Relaxed structures: Y2Sc2InN5

In Y2Sc2InN5, every In atom was replaced by Al or Ga. Each began in the structure of Y2Sc2InN5, and the atoms and the lattice relaxed within its symmetry.

Y2Sc2InN5 (R3m), relaxed in PBEsol (VASP):
{"group": "R3m", "cell": {"a": 3.314, "c": 40.024}, "sites": [["In", "3a", 0, 0, 0.2012], ["N", "3a", 0, 0, 0.0985], ["N", "3a", 0, 0, 0.2974], ["N", "3a", 0, 0, 0.5015], ["N", "3a", 0, 0, 0.7017], ["N", "3a", 0, 0, 0.902], ["Sc", "3a", 0, 0, 0.3997], ["Sc", "3a", 0, 0, 0.5984], ["Y", "3a", 0, 0, 0.8004], ["Y", "3a", 0, 0, 0.9991]]}

Y2Sc2GaN5 (R3m), relaxed in PBEsol (VASP):
{"group": "R3m", "cell": {"a": 3.262, "c": 39.222}, "sites": [["Ga", "3a", 0, 0, 0.7987], ["N", "3a", 0, 0, 0.1019], ["N", "3a", 0, 0, 0.2982], ["N", "3a", 0, 0, 0.4944], ["N", "3a", 0, 0, 0.7047], ["N", "3a", 0, 0, 0.8997], ["Sc", "3a", 0, 0, 0.4044], ["Sc", "3a", 0, 0, 0.5993], ["Y", "3a", 0, 0, 0.0018], ["Y", "3a", 0, 0, 0.1968]]}

Y2Sc2GaN5 (R3m), relaxed in r2SCAN (VASP):
{"group": "R3m", "cell": {"a": 3.283, "c": 39.551}, "sites": [["Ga", "3a", 0, 0, 0.7987], ["N", "3a", 0, 0, 0.1022], ["N", "3a", 0, 0, 0.2983], ["N", "3a", 0, 0, 0.4944], ["N", "3a", 0, 0, 0.7047], ["N", "3a", 0, 0, 0.8997], ["Sc", "3a", 0, 0, 0.4044], ["Sc", "3a", 0, 0, 0.5993], ["Y", "3a", 0, 0, 0.0018], ["Y", "3a", 0, 0, 0.1967]]}

Y2Sc2GaN5 (R3m), held on the lattice of Y2Sc2InN5, relaxed in PBEsol (VASP):
{"group": "R3m", "cell": {"a": 3.315, "c": 40.019}, "sites": [["Ga", "3a", 0, 0, 0.2011], ["N", "3a", 0, 0, 0.1003], ["N", "3a", 0, 0, 0.2957], ["N", "3a", 0, 0, 0.5053], ["N", "3a", 0, 0, 0.7018], ["N", "3a", 0, 0, 0.8983], ["Sc", "3a", 0, 0, 0.4006], ["Sc", "3a", 0, 0, 0.5957], ["Y", "3a", 0, 0, 0.803], ["Y", "3a", 0, 0, 0.9982]]}
